Relaxed structures: NiSe

Biaxial strain was applied to a sheet of NiSe in its plane. Positive strain is tensile. Only the atoms relaxed in the strained cells.

A sheet of NiSe, relaxed in PBE (Quantum ESPRESSO):
4
Lattice="3.8898 0 0 0 3.8898 0 0 0 16.0474" pbc="T T F"
Se 1.945 0 6.724
Ni 0 0 8.024
Ni 1.945 1.945 8.024
Se 0 1.945 9.324

A sheet of NiSe, +1% biaxial strain in its plane, relaxed in PBE (Quantum ESPRESSO):
4
Lattice="3.9345 0 0 0 3.9345 0 0 0 16.0474" pbc="T T F"
Se 1.967 0 6.753
Ni 0 0 8.024
Ni 1.967 1.967 8.024
Se 0 1.967 9.294

A sheet of NiSe, +2% biaxial strain in its plane, relaxed in PBE (Quantum ESPRESSO):
4
Lattice="3.9734 0 0 0 3.9734 0 0 0 16.0474" pbc="T T F"
Se 1.987 0 6.779
Ni 0 0 8.024
Ni 1.987 1.987 8.024
Se 0 1.987 9.269

A sheet of NiSe, +4% biaxial strain in its plane, relaxed in PBE (Quantum ESPRESSO):
4
Lattice="4.0513 0 0 0 4.0513 0 0 0 16.0474" pbc="T T F"
Se 2.026 0 6.828
Ni 0 0 8.024
Ni 2.026 2.026 8.024
Se 0 2.026 9.22
